Relaxed structures: Cs2BaPbCl6

Hydrostatic pressure was applied to Cs2BaPbCl6. The atoms and the lattice relaxed at each pressure.

Cs2BaPbCl6 (P4/mmm), at 2 GPa, relaxed in PBE (Quantum ESPRESSO):
{"group": "P4/mmm", "cell": {"a": 5.731, "c": 11.44}, "sites": [["Ba", "1a", 0, 0, 0], ["Cl", "2e", 0, 0.5, 0.5], ["Cl", "2f", 0, 0.5, 0], ["Cl", "2g", 0, 0, 0.2575], ["Cs", "2h", 0.5, 0.5, 0.2617], ["Pb", "1b", 0, 0, 0.5]]}

Cs2BaPbCl6 (P4/mmm), at 4 GPa, relaxed in PBE (Quantum ESPRESSO):
{"group": "P4/mmm", "cell": {"a": 5.613, "c": 11.205}, "sites": [["Ba", "1a", 0, 0, 0], ["Cl", "2e", 0, 0.5, 0.5], ["Cl", "2f", 0, 0.5, 0], ["Cl", "2g", 0, 0, 0.2568], ["Cs", "2h", 0.5, 0.5, 0.2596], ["Pb", "1b", 0, 0, 0.5]]}

Cs2BaPbCl6 (P4/mmm), at 6 GPa, relaxed in PBE (Quantum ESPRESSO):
{"group": "P4/mmm", "cell": {"a": 5.521, "c": 11.022}, "sites": [["Ba", "1a", 0, 0, 0], ["Cl", "2e", 0, 0.5, 0.5], ["Cl", "2f", 0, 0.5, 0], ["Cl", "2g", 0, 0, 0.2564], ["Cs", "2h", 0.5, 0.5, 0.2583], ["Pb", "1b", 0, 0, 0.5]]}
